Computed properties of Ba3SrSe3Te (Pmmm)

Ba3SrSe3Te was derived from Ba4Se3Te (Pmmm) by replacing 25% of the Ba by Sr in an ordered pattern.

Method
Structure relaxed by r2SCAN in the program VASP. Also run on that structure: the hybrid HSE06 (VASP). Relaxed separately: PBEsol (Quantum ESPRESSO).

Computing times, on virtual CPUs of a shared Intel Xeon server
Method | k-points | One run
r2SCAN (VASP) | 5×4×3 | not given
PBEsol (Quantum ESPRESSO) | 5×4×3 | 3.6 min on 2 CPUs
GLLB-SC (GPAW) | 5×4×3 | not given
HSE06 (VASP) | 3×2×2 | not given
One run is the wall time to compute the 8-atom cell from scratch, at fixed geometry with those k-points, plus any analysis of its bands, orbitals and charges, which differs between methods.

Spin-orbit coupling is left out of the properties listed below, though the crystal holds Te.

Structure
Orthorhombic, Pmmm (No. 47), with a = 4.721 Å, b = 6.650 Å, c = 9.452 Å
Se 1g (0, 1/2, 1/2), 2s (1/2, 0, 0.244)
Te 1e (0, 1/2, 0)
Sr 1a (0, 0, 0)
Ba 1c (0, 0, 1/2), 2t (1/2, 1/2, 0.260)

Sr has 4 Se at 3.30 and 2 Te at 3.32 Å.

Properties
Band gap (eV): r2SCAN gives 2.17, HSE06 gives 2.59, PBEsol gives 1.60
Formation energy (eV/atom): r2SCAN gives −2.282, PBEsol gives −1.957
Volume per atom (Å³): r2SCAN gives 37.09, PBEsol gives 35.59
Bulk modulus (GPa): r2SCAN gives 37, PBEsol gives 39
Harmonic-mean hole mass (m_e): r2SCAN gives 0.50
Shear modulus (GPa): r2SCAN gives 23, PBEsol gives 22

In r2SCAN the gap is direct; the valence edge is mainly Te p and Se p; the conduction edge is mainly Ba d. GLLB-SC in the program GPAW disagrees on the band gap, giving 3.61 eV.

Stability
At 0 K, the machine-learned potential MACE-MPA-0 finds no imaginary vibration in a supercell of 32 atoms. Its r2SCAN energy of mixing from Ba4Se3Te and Sr4Se3Te in the Pmmm structure is +13 meV/atom.